Orthorhombic BaCdOSe from first principles

BaCdOSe was modelled from BaCoOSe (Cmcm; itself made from BaCoSO by substitution) by replacing Co by Cd.

Quantum ESPRESSO relaxed the cell in PBE, with GBRV 1.5 ultrasoft PBE pseudopotentials, cutoffs of 45 Ry for the orbitals and 360 Ry for the density, and Gaussian smearing of 0.1 eV. That geometry also served for LDA (VASP). A copy was also relaxed with the machine-learned potential PET-OMat-S.

Computing times, on virtual CPUs of a shared server
Method | k-points | One run
PBE (Quantum ESPRESSO) | 10×10×7 | 5.9 min on 8 CPUs
LDA (VASP) | 10×10×7 | not given
PET-OMat-S | n/a | under 1 s on 1 CPU
One run is the wall time to compute the 8-atom cell from scratch, at fixed geometry with those k-points, plus any analysis of its bands, orbitals and charges, which differs between methods.

A machine-learned potential finds that this structure, once disturbed, distorts and gains at least 73 meV per atom.

Property | Method and value
Band gap (eV) | PBE gives 1.05, LDA gives 0.86
Formation energy (eV/atom) | PBE gives −1.538
Volume per atom (Å³) | PBE gives 23.94, PET-OMat-S gives 24.11
Bulk modulus (GPa) | PET-OMat-S gives 45
Harmonic-mean electron mass (m_e) | LDA gives 0.155
Harmonic-mean hole mass (m_e) | LDA gives 0.39

In PBE the gap is direct; the valence edge is mainly Se p.

At 0 K, PET-OMat-S finds it unstable, with imaginary vibration at the zone centre (down to 82i cm⁻¹).

The crystal is orthorhombic, Cmcm (No. 63), with a = 4.273 Å, b = 13.918 Å, c = 6.441 Å. Its sites are O 4a (0, 0, 0); Cd 4c (0, 0.1101, 1/4); Se 4c (0, 0.7145, 1/4); Ba 4c (0, 0.4043, 1/4). Ba has 4 O at 2.99 Å; Cd has 2 O at 2.22 and 2 Se at 2.58 Å.